Relaxed structures: Mg3SeTe2

Biaxial strain was applied to Mg3SeTe2 in the (010) plane. Positive strain is tensile. Indices refer to the conventional cell of the ordered crystal (Imm2). On the cubic axes of the simpler crystal in which Se and Te aren't told apart, (010) is of the type {110}. The atoms and the rest of the lattice relaxed, so that the only stress is the imposed one.

Mg3SeTe2 (Imm2), relaxed in LDA (GPAW):
{"group": "Imm2", "cell": {"a": 4.385, "b": 13.163, "c": 6.175}, "sites": [["Mg", "2a", 0, 0, 0.0257], ["Mg", "4d", 0, 0.3429, 0.9869], ["Se", "2b", 0, 0.5, 0.7457], ["Te", "4d", 0, 0.1648, 0.7524]]}

Mg3SeTe2 (Imm2), relaxed in LAK (VASP):
{"group": "Imm2", "cell": {"a": 4.478, "b": 13.453, "c": 6.32}, "sites": [["Mg", "2a", 0, 0, 0.9736], ["Mg", "4d", 0, 0.3433, 0.0137], ["Se", "2b", 0, 0.5, 0.253], ["Te", "4d", 0, 0.1647, 0.248]]}

Mg3SeTe2 (Imm2), +0.75% biaxial strain in the (010) plane, relaxed in r2SCAN (VASP):
{"group": "Imm2", "cell": {"a": 4.479, "b": 13.265, "c": 6.314}, "sites": [["Mg", "2a", 0, 0, 0.027], ["Mg", "4d", 0, 0.3429, 0.988], ["Se", "2b", 0, 0.5, 0.7457], ["Te", "4d", 0, 0.1647, 0.7507]]}

Mg3SeTe2 (Imm2), +0.75% biaxial strain in the (010) plane, relaxed in PBEsol (VASP):
{"group": "Imm2", "cell": {"a": 4.47, "b": 13.226, "c": 6.297}, "sites": [["Mg", "2a", 0, 0, 0.973], ["Mg", "4d", 0, 0.3431, 0.0117], ["Se", "2b", 0, 0.5, 0.2553], ["Te", "4d", 0, 0.1648, 0.2491]]}

Mg3SeTe2 (Imm2), +0.75% biaxial strain in the (010) plane, relaxed in LDA (GPAW):
{"group": "Imm2", "cell": {"a": 4.418, "b": 13.069, "c": 6.221}, "sites": [["Mg", "2a", 0, 0, 0.027], ["Mg", "4d", 0, 0.3429, 0.9884], ["Se", "2b", 0, 0.5, 0.7446], ["Te", "4d", 0, 0.1647, 0.7508]]}

Mg3SeTe2 (Imm2), +0.75% biaxial strain in the (010) plane, relaxed in LAK (VASP):
{"group": "Imm2", "cell": {"a": 4.512, "b": 13.372, "c": 6.367}, "sites": [["Mg", "2a", 0, 0, 0.0273], ["Mg", "4d", 0, 0.3433, 0.9875], ["Se", "2b", 0, 0.5, 0.7462], ["Te", "4d", 0, 0.1646, 0.7507]]}

Mg3SeTe2 (Imm2), +1.5% biaxial strain in the (010) plane, relaxed in r2SCAN (VASP):
{"group": "Imm2", "cell": {"a": 4.513, "b": 13.185, "c": 6.361}, "sites": [["Mg", "2a", 0, 0, 0.0279], ["Mg", "4d", 0, 0.343, 0.9892], ["Se", "2b", 0, 0.5, 0.7449], ["Te", "4d", 0, 0.1646, 0.7494]]}

Mg3SeTe2 (Imm2), +1.5% biaxial strain in the (010) plane, relaxed in PBEsol (VASP):
{"group": "Imm2", "cell": {"a": 4.503, "b": 13.137, "c": 6.344}, "sites": [["Mg", "2a", 0, 0, 0.0281], ["Mg", "4d", 0, 0.3431, 0.9896], ["Se", "2b", 0, 0.5, 0.7438], ["Te", "4d", 0, 0.1647, 0.7495]]}

Mg3SeTe2 (Imm2), +1.5% biaxial strain in the (010) plane, relaxed in LDA (GPAW):
{"group": "Imm2", "cell": {"a": 4.451, "b": 12.979, "c": 6.268}, "sites": [["Mg", "2a", 0, 0, 0.9719], ["Mg", "4d", 0, 0.343, 0.0103], ["Se", "2b", 0, 0.5, 0.2564], ["Te", "4d", 0, 0.1647, 0.2506]]}

Mg3SeTe2 (Imm2), +1.5% biaxial strain in the (010) plane, relaxed in LAK (VASP):
{"group": "Imm2", "cell": {"a": 4.545, "b": 13.297, "c": 6.414}, "sites": [["Mg", "2a", 0, 0, 0.9719], ["Mg", "4d", 0, 0.3433, 0.0114], ["Se", "2b", 0, 0.5, 0.2545], ["Te", "4d", 0, 0.1646, 0.2504]]}

Mg3SeTe2 (Imm2), +2.25% biaxial strain in the (010) plane, relaxed in r2SCAN (VASP):
{"group": "Imm2", "cell": {"a": 4.546, "b": 13.11, "c": 6.408}, "sites": [["Mg", "2a", 0, 0, 0.0287], ["Mg", "4d", 0, 0.343, 0.9903], ["Se", "2b", 0, 0.5, 0.7442], ["Te", "4d", 0, 0.1646, 0.7482]]}

Mg3SeTe2 (Imm2), +2.25% biaxial strain in the (010) plane, relaxed in PBEsol (VASP):
{"group": "Imm2", "cell": {"a": 4.537, "b": 13.053, "c": 6.391}, "sites": [["Mg", "2a", 0, 0, 0.0291], ["Mg", "4d", 0, 0.3431, 0.9908], ["Se", "2b", 0, 0.5, 0.743], ["Te", "4d", 0, 0.1646, 0.7482]]}

Mg3SeTe2 (Imm2), +2.25% biaxial strain in the (010) plane, relaxed in LDA (GPAW):
{"group": "Imm2", "cell": {"a": 4.484, "b": 12.896, "c": 6.314}, "sites": [["Mg", "2a", 0, 0, 0.0291], ["Mg", "4d", 0, 0.343, 0.991], ["Se", "2b", 0, 0.5, 0.7428], ["Te", "4d", 0, 0.1646, 0.7481]]}

Mg3SeTe2 (Imm2), +2.25% biaxial strain in the (010) plane, relaxed in LAK (VASP):
{"group": "Imm2", "cell": {"a": 4.579, "b": 13.227, "c": 6.462}, "sites": [["Mg", "2a", 0, 0, 0.9712], ["Mg", "4d", 0, 0.3433, 0.0104], ["Se", "2b", 0, 0.5, 0.255], ["Te", "4d", 0, 0.1645, 0.2515]]}

Mg3SeTe2 (Imm2), +2.25% biaxial strain in the (010) plane, other dimensions held, relaxed in r2SCAN (VASP):
{"group": "Imm2", "cell": {"a": 4.546, "b": 13.351, "c": 6.408}, "sites": [["Mg", "2a", 0, 0, 0.0269], ["Mg", "4d", 0, 0.3429, 0.9888], ["Se", "2b", 0, 0.5, 0.746], ["Te", "4d", 0, 0.1647, 0.7498]]}

Mg3SeTe2 (Imm2), +2.25% biaxial strain in the (010) plane, other dimensions held, relaxed in PBEsol (VASP):
{"group": "Imm2", "cell": {"a": 4.537, "b": 13.32, "c": 6.391}, "sites": [["Mg", "2a", 0, 0, 0.0269], ["Mg", "4d", 0, 0.343, 0.989], ["Se", "2b", 0, 0.5, 0.7451], ["Te", "4d", 0, 0.1647, 0.75]]}

Mg3SeTe2 (Imm2), +2.25% biaxial strain in the (010) plane, other dimensions held, relaxed in LDA (GPAW):
{"group": "Imm2", "cell": {"a": 4.484, "b": 13.163, "c": 6.314}, "sites": [["Mg", "2a", 0, 0, 0.0269], ["Mg", "4d", 0, 0.3429, 0.9891], ["Se", "2b", 0, 0.5, 0.745], ["Te", "4d", 0, 0.1647, 0.7499]]}

Mg3SeTe2 (Imm2), +2.25% biaxial strain in the (010) plane, other dimensions held, relaxed in LAK (VASP):
{"group": "Imm2", "cell": {"a": 4.579, "b": 13.453, "c": 6.462}, "sites": [["Mg", "2a", 0, 0, 0.9728], ["Mg", "4d", 0, 0.3432, 0.0117], ["Se", "2b", 0, 0.5, 0.2535], ["Te", "4d", 0, 0.1646, 0.2502]]}
